Orthorhombic Ti4N3 from first principles

The starting structure is a calculated one from the Alexandria database (agm005533864).

The geometry is from r2SCAN (VASP, 520 eV cutoff) under symmetry constraints. Single-point runs followed with the hybrid HSE06 (VASP) and RPA@r2SCAN (VASP). Values from PBEsol (VASP) follow a separate relaxation.

Computing times, on virtual CPUs of a shared AMD EPYC server
Method | k-points | One run
r2SCAN (VASP) | 7×7×12 | not given
r2SCAN (GPAW) | 7×7×12 | 6.4 min on 8 CPUs
PBEsol (VASP) | 7×7×12 | not given
r2SCAN-L (VASP) | 7×7×12 | not given
HSE06 (VASP) | 6×6×10 | not given
RPA@r2SCAN (VASP) | n/a | not given
One run is the wall time to compute the 7-atom cell from scratch, at fixed geometry with those k-points, plus any analysis of its bands, orbitals and charges, which differs between methods. HSE06 (VASP) takes its exact exchange from every second k-point along each axis. The RPA's time for a cell covers about twenty starts of its program, on the primitive cell and several k-meshes, which count as one run.

The RPA's numerical error is about 5 meV per atom in a crystal with a clear gap and 15 in one without, or at times three times that, so it doesn't resolve smaller differences. HSE06 tends to make a metal's bands too wide and its moments too large, so a GGA is often nearer to measurement. The density of states is a broadened average over interpolated bands, and can be 20% or more from the value at the Fermi level itself.

The crystal is orthorhombic (Cmmm). Its primitive cell in POSCAR format:
Ti4N3
1.0
2.9836 -4.2116 0
2.9836 4.2116 0
0 0 3.0001
N Ti
3 4
Direct
0.5 0.5 0.5
0 0.5 0
0.5 0 0
0.2597 0.2597 0
0.7403 0.7403 0
0.7449 0.2551 0.5
0.2551 0.7449 0.5

At 0 K, the machine-learned potential PET-MAD-S 1.6 finds no imaginary vibration in a supercell of 56 atoms.

Formation energy (eV/atom): r2SCAN gives −1.785, PBEsol gives −1.787, RPA@r2SCAN gives −1.594
Volume per atom (Å³): r2SCAN gives 10.77, PBEsol gives 10.53
Density of states at E_F (states/eV per atom): r2SCAN gives 0.51, HSE06 gives 0.35, PBEsol gives 0.51

It has no band gap in r2SCAN, and the states at the Fermi level are mainly Ti d. It has none in HSE06 either.